Relaxed structures: CsNaS

In CsNaS, every Na atom was replaced by Li or K. Each began in the structure of CsNaS, and the atoms and the lattice relaxed within its symmetry.

CsNaS (P4/nmm), relaxed in AM05 (Quantum ESPRESSO):
{"group": "P4/nmm", "origin": 2, "cell": {"a": 4.8, "c": 7.895}, "sites": [["Cs", "2c", 0.25, 0.25, 0.3492], ["Na", "2a", 0.25, 0.75, 0], ["S", "2c", 0.25, 0.25, 0.8048]]}

CsNaS (P4/nmm), relaxed in r2SCAN+D3(BJ) (GPAW):
{"group": "P4/nmm", "origin": 2, "cell": {"a": 4.765, "c": 7.82}, "sites": [["Cs", "2c", 0.25, 0.25, 0.3517], ["Na", "2a", 0.25, 0.75, 0], ["S", "2c", 0.25, 0.25, 0.8078]]}

CsLiS (P4/nmm), relaxed in AM05 (Quantum ESPRESSO):
{"group": "P4/nmm", "origin": 2, "cell": {"a": 4.439, "c": 7.953}, "sites": [["Cs", "2c", 0.25, 0.25, 0.3304], ["Li", "2a", 0.25, 0.75, 0], ["S", "2c", 0.25, 0.25, 0.8424]]}

CsLiS (P4/nmm), relaxed in r2SCAN+D3(BJ) (GPAW):
{"group": "P4/nmm", "origin": 2, "cell": {"a": 4.448, "c": 7.735}, "sites": [["Cs", "2c", 0.25, 0.25, 0.3433], ["Li", "2a", 0.25, 0.75, 0], ["S", "2c", 0.25, 0.25, 0.8386]]}

CsKS (P4/nmm), relaxed in AM05 (Quantum ESPRESSO):
{"group": "P4/nmm", "origin": 2, "cell": {"a": 5.116, "c": 8.223}, "sites": [["Cs", "2c", 0.25, 0.25, 0.3651], ["K", "2a", 0.25, 0.75, 0], ["S", "2c", 0.25, 0.25, 0.7761]]}

CsKS (P4/nmm), relaxed in r2SCAN+D3(BJ) (GPAW):
{"group": "P4/nmm", "origin": 2, "cell": {"a": 5.064, "c": 8.208}, "sites": [["Cs", "2c", 0.25, 0.25, 0.3617], ["K", "2a", 0.25, 0.75, 0], ["S", "2c", 0.25, 0.25, 0.7767]]}
